Relaxed structures: ZrO2

One point defect at a time was put into ZrO2: O vacancy; Zr vacancy; Zr interstitial. The perfect cell has 24 atoms. Its lattice was held, and the atoms relaxed.

A neutral O vacancy in ZrO2 (P42/nmc), 24-atom cell, relaxed in r2SCAN (VASP):
23
Lattice="0 7.2066 0 -7.2066 0 0 3.6033 3.6033 5.2256" pbc="T T T"
Zr -3.603 0.021 0.014
Zr -3.603 3.582 0.014
O -5.43 3.521 1.038
O -1.777 3.521 1.038
O -5.43 7.289 1.038
O -1.777 7.289 1.038
O -3.603 1.802 1.573
O -3.603 5.405 1.583
O 0 5.405 1.573
Zr -1.753 1.802 2.583
Zr 1.753 1.802 2.583
Zr -1.786 5.405 2.639
Zr 1.786 5.405 2.639
O -1.788 3.614 3.646
O 1.788 3.614 3.646
O -1.788 7.196 3.646
O 1.788 7.196 3.646
O 0 5.405 4.182
O -3.603 9.008 4.193
O 0 9.008 4.173
O -3.603 5.405 4.254
Zr -3.603 7.229 5.207
Zr -3.603 10.787 5.207

A neutral Zr vacancy in ZrO2 (P42/nmc), 24-atom cell, spin-polarized, relaxed in r2SCAN (VASP):
{"group": "I-4m2", "cell": {"a": 7.207, "c": 10.451}, "sites": [["O", "8i", 0, 0.2256, 0.8868], ["O", "8i", 0, 0.2359, 0.3804], ["O", "8i", 0, 0.2862, 0.6461], ["O", "8i", 0, 0.2864, 0.1392], ["Zr", "2a", 0, 0, 0], ["Zr", "4f", 0, 0.5, 0.5111], ["Zr", "8h", 0.2471, 0.2529, 0.75]]}

A neutral Zr interstitial in ZrO2 (P42/nmc), 24-atom cell, relaxed in r2SCAN (VASP):
{"group": "I-4m2", "cell": {"a": 7.207, "c": 10.451}, "sites": [["O", "8i", 0, 0.2366, 0.137], ["O", "8i", 0, 0.2402, 0.6341], ["O", "8i", 0, 0.2563, 0.8853], ["O", "8i", 0, 0.2581, 0.3876], ["Zr", "2a", 0, 0, 0], ["Zr", "2b", 0, 0, 0.5], ["Zr", "2c", 0, 0.5, 0.25], ["Zr", "4f", 0, 0.5, 0.5105], ["Zr", "8h", 0.2367, 0.2633, 0.75]]}
